Relaxed structures: W2AlN

In W2AlN, one N atom in 8 was replaced by B, C or O. All runs used one cell of 32 atoms, in which the atoms and the lattice relaxed.

B substituting for N in W2AlN (P63/mmc), 1 in 8, relaxed in PBE:
{"group": "P-3m1", "cell": {"a": 5.715, "c": 14.77}, "sites": [["Al", "2d", "1/3", "2/3", 0.2477], ["Al", "6i", 0.1668, 0.3337, 0.7511], ["B", "1a", 0, 0, 0], ["N", "1b", 0, 0, 0.5], ["N", "3e", 0, 0.5, 0], ["N", "3f", 0, 0.5, 0.5], ["W", "2d", "1/3", "2/3", 0.5978], ["W", "2d", "1/3", "2/3", 0.9028], ["W", "6i", 0.1666, 0.3332, 0.4021], ["W", "6i", 0.1666, 0.3332, 0.0958]]}

C substituting for N in W2AlN (P63/mmc), 1 in 8, relaxed in PBE:
{"group": "P-3m1", "cell": {"a": 5.689, "c": 14.84}, "sites": [["Al", "2d", "1/3", "2/3", 0.2485], ["Al", "6i", 0.1668, 0.3336, 0.7508], ["C", "1a", 0, 0, 0], ["N", "1b", 0, 0, 0.5], ["N", "3e", 0, 0.5, 0], ["N", "3f", 0, 0.5, 0.5], ["W", "2d", "1/3", "2/3", 0.5978], ["W", "2d", "1/3", "2/3", 0.9027], ["W", "6i", 0.1657, 0.3313, 0.0964], ["W", "6i", 0.1666, 0.3332, 0.4021]]}

O substituting for N in W2AlN (P63/mmc), 1 in 8, relaxed in PBE:
{"group": "P-3m1", "cell": {"a": 5.664, "c": 14.97}, "sites": [["Al", "2d", "1/3", "2/3", 0.2522], ["Al", "6i", 0.1669, 0.3337, 0.7489], ["N", "1b", 0, 0, 0.5], ["N", "3e", 0, 0.5, 0], ["N", "3f", 0, 0.5, 0.5], ["O", "1a", 0, 0, 0], ["W", "2d", "1/3", "2/3", 0.597], ["W", "2d", "1/3", "2/3", 0.902], ["W", "6i", 0.1667, 0.3334, 0.4029], ["W", "6i", 0.1706, 0.3412, 0.1002]]}
